Relaxed structures: NaLiRu2O6

In NaLiRu2O6, every O atom was replaced by S or Se. Each began in the structure of NaLiRu2O6, and the atoms and the lattice relaxed within its symmetry.

NaLiRu2S6 (C2), unstable to distortion according to a learned potential, relaxed in PBEsol (VASP):
{"group": "C2", "cell": {"a": 5.772, "b": 10.136, "c": 6.266, "beta": 100.57}, "sites": [["Li", "2a", 0, 0.9204, 0], ["Na", "2a", 0, 0.2359, 0], ["Ru", "2b", 0, 0.3439, 0.5], ["Ru", "2b", 0, 0.6175, 0.5], ["S", "4c", 0.1376, 0.4813, 0.7917], ["S", "4c", 0.1467, 0.1315, 0.6292], ["S", "4c", 0.1469, 0.8284, 0.6324]]}

NaLiRu2Se6 (C2), relaxed in PBEsol (VASP):
{"group": "C2", "cell": {"a": 6.166, "b": 10.455, "c": 6.464, "beta": 97.68}, "sites": [["Li", "2a", 0, 0.9178, 0], ["Na", "2a", 0, 0.2461, 0], ["Ru", "2b", 0, 0.3445, 0.5], ["Ru", "2b", 0, 0.6172, 0.5], ["Se", "4c", 0.145, 0.4815, 0.789], ["Se", "4c", 0.1527, 0.1316, 0.6433], ["Se", "4c", 0.1559, 0.8242, 0.657]]}
